Relaxed structures: LiAgTa2O6

One point defect at a time was put into LiAgTa2O6: O vacancy (4-fold site); Ta vacancy (site 1 of 2); Ta vacancy (site 2 of 2). The perfect cell has 40 atoms. Its lattice was held, and the atoms relaxed.

A neutral O vacancy (4-fold site) in LiAgTa2O6 (R3), 40-atom cell, relaxed in PBEsol:
39
Lattice="5.3434 -3.085 4.6152 -5.3434 -3.085 4.6152 0 -6.1701 -4.6152" pbc="T T T"
Ta -2.625 -7.659 -2.212
O 1.035 -8 -1.285
O 1.057 -4.322 -1.286
O -2.032 -6.129 -1.187
Li 0.025 -6.191 -0.681
Ta 0.017 -9.209 0.005
O -3.748 -9.691 0.987
O 1.596 -9.667 1.04
O -0.36 -7.568 0.98
O 4.997 -7.646 0.97
O -3.779 -5.713 1.034
O 1.549 -5.741 1.012
O 2.257 -3.03 0.979
O -1.13 -1.167 1.027
Ag 2.719 -7.703 1.085
Ag -0.411 -3.779 1.056
Ag -2.639 -7.675 1.161
Ta 5.303 -6.152 2.333
Ta 2.646 -1.586 2.324
Ta -0.001 -6.123 2.399
O 1.134 -7.453 3.24
O 1.076 -11.076 3.347
O -2.134 -9.239 3.325
O -1.627 -6.374 3.315
O 3.683 -6.37 3.293
O -4.771 -4.616 3.349
O 0.614 -4.63 3.427
O -1.598 -2.782 3.387
O 3.732 -2.809 3.358
Li -0.123 -9.38 3.95
Li -2.695 -4.605 3.967
Li 2.696 -4.59 4.026
Ta -2.691 -7.716 4.563
Ta 2.569 -7.656 4.554
Ta -5.33 -3.129 4.591
O -1.044 -8.139 5.534
O 2.282 -6.096 5.618
O -1.152 -4.172 5.649
Ag 0.006 -6.137 5.771

A neutral Ta vacancy (site 1 of 2) in LiAgTa2O6 (R3), 40-atom cell, relaxed in PBEsol:
{"group": "R3", "cell": {"a": 10.687, "c": 13.846}, "sites": [["Ag", "3a", 0, 0, 0.8153], ["Ag", "9b", 0.0725, 0.513, 0.7244], ["Li", "3a", 0, 0, 0.2996], ["Li", "9b", 0.1717, 0.8263, 0.6072], ["O", "9b", 0.0024, 0.2976, 0.7409], ["O", "9b", 0.0027, 0.1928, 0.242], ["O", "9b", 0.0054, 0.6963, 0.2448], ["O", "9b", 0.0294, 0.173, 0.9035], ["O", "9b", 0.0374, 0.8732, 0.4058], ["O", "9b", 0.1498, 0.6747, 0.4168], ["O", "9b", 0.1681, 0.0309, 0.5765], ["O", "9b", 0.1851, 0.7273, 0.7267], ["Ta", "3a", 0, 0, 0.5065], ["Ta", "9b", 0.1651, 0.8293, 0.3355], ["Ta", "9b", 0.167, 0.8218, 0.8384]]}
